Crystal record: Pb2Hf2N3F3 (Pmmm)

This crystal was built from Pb2Zr2N3Cl3 (Pmm2; itself made from PbTiO3 by substitution) by replacing Cl by F, then replacing Zr by Hf.

How was it computed?
PBE: plane-wave DFT (our DFT code), gave the structure
SevenNet-l3i5: machine-learned potential, relaxed for itself
r2SCAN: meta-GGA DFT (our DFT code), relaxed for itself
AM05: plane-wave DFT (VASP), relaxed for itself

Computing times, on virtual CPUs of a shared Intel Xeon (Granite Rapids) server
Method | k-points | One run
PBE (our DFT code) | 6×3×6 | 54 s on 1 CPU
AM05 (VASP) | 6×3×6 | not given
r2SCAN (our DFT code) | 6×3×6 | 31 s on 1 CPU
SevenNet-l3i5 | n/a | under 1 s on 1 CPU
One run is the wall time to compute the 10-atom cell from scratch, at fixed geometry with those k-points, plus any analysis of its bands, orbitals and charges, which differs between methods.

A machine-learned potential finds that this structure, once disturbed, distorts and gains at least 96 meV per atom.

Where are the atoms?
Orthorhombic, Pmmm (No. 47), with a = 4.111 Å, b = 4.244 Å, c = 8.714 Å
N 2s (1/2, 0, 0.228), 1h (1/2, 1/2, 1/2)
F 1f (1/2, 1/2, 0), 2r (0, 1/2, 0.216)
Hf 2t (1/2, 1/2, 0.266)
Pb 1a (0, 0, 0), 1c (0, 0, 1/2)

What does the calculation predict?
Method | Formation energy (eV/atom) | Volume per atom (Å³) | Highest TO phonon at Γ (cm⁻¹)
PBE | −1.493 | 15.20 | 801
SevenNet-l3i5 | −1.592 | 14.88 | 700
r2SCAN | −1.736 | 14.78 | n/a
AM05 | n/a | 14.45 | n/a

It has no band gap in PBE.

What is known of its stability?
At 0 K, PBE finds it unstable, with imaginary vibration at the zone centre (down to 196i cm⁻¹).